Relaxed structures: BaCoO2

In BaCoO2, a fraction x of the Ba atoms was replaced by Sr. Every composition used one cell of 12 atoms with 3 of these sites, and the atoms and the lattice relaxed.

BaCoO2 (P3121), spin-polarized, relaxed in LDA:
{"group": "P3_121", "cell": {"a": 5.619, "c": 6.647}, "sites": [["Ba", "3b", 0, 0.6548, "1/6"], ["Co", "3a", 0, 0.6037, "2/3"], ["O", "6c", 0.1417, 0.4471, 0.862]]}
